Relaxed structures: Zn3Ge3P4F4

Hydrostatic pressure was applied to Zn3Ge3P4F4. The atoms and the lattice relaxed at each pressure.

Zn3Ge3P4F4 (Imm2), at 1.5 GPa, relaxed in PBE (VASP) (doubtful):
{"group": "Imm2", "cell": {"a": 7.53, "b": 7.614, "c": 8.933}, "sites": [["F", "4d", 0, 0.2888, 0.8666], ["F", "4d", 0, 0.3298, 0.3967], ["Ge", "2a", 0, 0, 0.5004], ["Ge", "4c", 0.2164, 0.5, 0.389], ["P", "4c", 0.2082, 0, 0.1285], ["P", "4c", 0.2294, 0.5, 0.1366], ["Zn", "2b", 0, 0.5, 0.7259], ["Zn", "4d", 0, 0.2535, 0.0943]]}

Zn3Ge3P4F4 (Imm2), at 3 GPa, relaxed in PBE (VASP) (doubtful):
{"group": "Imm2", "cell": {"a": 7.482, "b": 7.494, "c": 8.631}, "sites": [["F", "4d", 0, 0.2713, 0.862], ["F", "4d", 0, 0.328, 0.4003], ["Ge", "2a", 0, 0, 0.4825], ["Ge", "4c", 0.2229, 0.5, 0.3892], ["P", "4c", 0.2059, 0, 0.1396], ["P", "4c", 0.2289, 0.5, 0.1278], ["Zn", "2b", 0, 0.5, 0.7288], ["Zn", "4d", 0, 0.2543, 0.1005]]}

Zn3Ge3P4F4 (Imm2), at 6 GPa, relaxed in PBE (VASP) (doubtful):
{"group": "Imm2", "cell": {"a": 7.148, "b": 7.452, "c": 8.182}, "sites": [["F", "4d", 0, 0.174, 0.8431], ["F", "4d", 0, 0.3026, 0.4118], ["Ge", "2a", 0, 0, 0.4312], ["Ge", "4c", 0.2451, 0, 0.8739], ["P", "4c", 0.193, 0.5, 0.0725], ["P", "4c", 0.211, 0, 0.1778], ["Zn", "2b", 0, 0.5, 0.8041], ["Zn", "4d", 0, 0.2446, 0.1283]]}
